Relaxed structures: CoNiAl2

Biaxial strain was applied to CoNiAl2 in the (001) plane. Positive strain is tensile. The atoms and the rest of the lattice relaxed, so that the only stress is the imposed one.

CoNiAl2 (Cmmm), relaxed in PBE (CP2K):
{"group": "Cmmm", "cell": {"a": 5.747, "b": 11.625, "c": 2.845}, "sites": [["Al", "4f", 0.25, 0.25, 0.5], ["Al", "4h", 0.2457, 0, 0.5], ["Co", "4i", 0, 0.1255, 0], ["Ni", "4i", 0, 0.3752, 0]]}

CoNiAl2 (Cmmm), -0.5% biaxial strain in the (001) plane, relaxed in PBEsol (VASP):
{"group": "Cmmm", "cell": {"a": 5.674, "b": 11.42, "c": 2.83}, "sites": [["Al", "4f", 0.25, 0.25, 0.5], ["Al", "4h", 0.2453, 0, 0.5], ["Co", "4i", 0, 0.1257, 0], ["Ni", "4i", 0, 0.3755, 0]]}

CoNiAl2 (Cmmm), -0.5% biaxial strain in the (001) plane, relaxed in PBE (CP2K):
{"group": "Cmmm", "cell": {"a": 5.718, "b": 11.567, "c": 2.862}, "sites": [["Al", "4f", 0.25, 0.25, 0.5], ["Al", "4h", 0.2458, 0, 0.5], ["Co", "4i", 0, 0.1255, 0], ["Ni", "4i", 0, 0.3752, 0]]}

CoNiAl2 (Cmmm), +0.5% biaxial strain in the (001) plane, relaxed in PBEsol (VASP):
{"group": "Cmmm", "cell": {"a": 5.731, "b": 11.535, "c": 2.797}, "sites": [["Al", "4f", 0.25, 0.25, 0.5], ["Al", "4h", 0.2448, 0, 0.5], ["Co", "4i", 0, 0.1258, 0], ["Ni", "4i", 0, 0.3756, 0]]}

CoNiAl2 (Cmmm), +0.5% biaxial strain in the (001) plane, relaxed in PBE (CP2K):
{"group": "Cmmm", "cell": {"a": 5.775, "b": 11.683, "c": 2.829}, "sites": [["Al", "4f", 0.25, 0.25, 0.5], ["Al", "4h", 0.2454, 0, 0.5], ["Co", "4i", 0, 0.1256, 0], ["Ni", "4i", 0, 0.3753, 0]]}

CoNiAl2 (Cmmm), +1% biaxial strain in the (001) plane, relaxed in PBEsol (VASP):
{"group": "Cmmm", "cell": {"a": 5.759, "b": 11.593, "c": 2.783}, "sites": [["Al", "4f", 0.25, 0.25, 0.5], ["Al", "4h", 0.2444, 0, 0.5], ["Co", "4i", 0, 0.1259, 0], ["Ni", "4i", 0, 0.3757, 0]]}

CoNiAl2 (Cmmm), +1% biaxial strain in the (001) plane, relaxed in PBE (CP2K):
{"group": "Cmmm", "cell": {"a": 5.804, "b": 11.741, "c": 2.815}, "sites": [["Al", "4f", 0.25, 0.25, 0.5], ["Al", "4h", 0.245, 0, 0.5], ["Co", "4i", 0, 0.1256, 0], ["Ni", "4i", 0, 0.3754, 0]]}

CoNiAl2 (Cmmm), +1% biaxial strain in the (001) plane, other dimensions held, relaxed in PBEsol (VASP):
{"group": "Cmmm", "cell": {"a": 5.759, "b": 11.593, "c": 2.813}, "sites": [["Al", "4f", 0.25, 0.25, 0.5], ["Al", "4h", 0.2447, 0, 0.5], ["Co", "4i", 0, 0.1258, 0], ["Ni", "4i", 0, 0.3756, 0]]}

CoNiAl2 (Cmmm), +1% biaxial strain in the (001) plane, other dimensions held, relaxed in PBE (CP2K):
{"group": "Cmmm", "cell": {"a": 5.804, "b": 11.741, "c": 2.845}, "sites": [["Al", "4f", 0.25, 0.25, 0.5], ["Al", "4h", 0.2453, 0, 0.5], ["Co", "4i", 0, 0.1255, 0], ["Ni", "4i", 0, 0.3753, 0]]}
